Relaxed structures: Mo3Fe3N

One point defect at a time was put into Mo3Fe3N: Fe vacancy (6-fold site); Fe vacancy (12-fold site); Mo interstitial. The perfect cell has 28 atoms. Its lattice was held, and the atoms relaxed.

A neutral Fe vacancy (6-fold site) in Mo3Fe3N (Fd-3m), 28-atom cell, spin-polarized, not the ground state, relaxed in PBE:
{"group": "R-3m", "cell": {"a": 7.782, "c": 19.061}, "sites": [["Fe", "6c", 0, 0, 0.2955], ["Fe", "9e", 0, 0.5, 0], ["Fe", "18h", 0.1029, 0.2057, 0.5909], ["Mo", "18h", 0.0663, 0.5331, 0.6085], ["Mo", "18h", 0.0737, 0.5369, 0.8579], ["N", "3a", 0, 0, 0], ["N", "9d", 0, 0.5, 0.5]]}

A neutral Fe vacancy (12-fold site) in Mo3Fe3N (Fd-3m), 28-atom cell, spin-polarized, not the ground state, relaxed in PBE (doubtful):
{"group": "R3m", "cell": {"a": 7.782, "c": 19.061}, "sites": [["Fe", "3a", 0, 0, 0.6258], ["Fe", "3a", 0, 0, 0.829], ["Fe", "9b", 0.0189, 0.5095, 0.1214], ["Fe", "9b", 0.1059, 0.2118, 0.7247], ["Fe", "9b", 0.2137, 0.1069, 0.5274], ["Mo", "9b", 0.0669, 0.5334, 0.984], ["Mo", "9b", 0.0697, 0.5348, 0.7332], ["Mo", "9b", 0.1983, 0.3967, 0.8493], ["Mo", "9b", 0.201, 0.4019, 0.6007], ["N", "3a", 0, 0, 0.1261], ["N", "9b", 0.1683, 0.3365, 0.9583]]}

A neutral Mo interstitial in Mo3Fe3N (Fd-3m), 28-atom cell, spin-polarized, not the ground state, relaxed in PBE:
{"group": "F-43m", "cell": {"a": 11.005}, "sites": [["Fe", "16e", 0.0771, 0.0771, 0.5771], ["Fe", "16e", 0.129, 0.129, 0.371], ["Fe", "16e", 0.1653, 0.1653, 0.1653], ["Mo", "4a", 0, 0, 0], ["Mo", "24f", 0, 0, 0.2286], ["Mo", "24g", 0.0544, 0.25, 0.75], ["N", "16e", 0.1192, 0.1192, 0.8808]]}
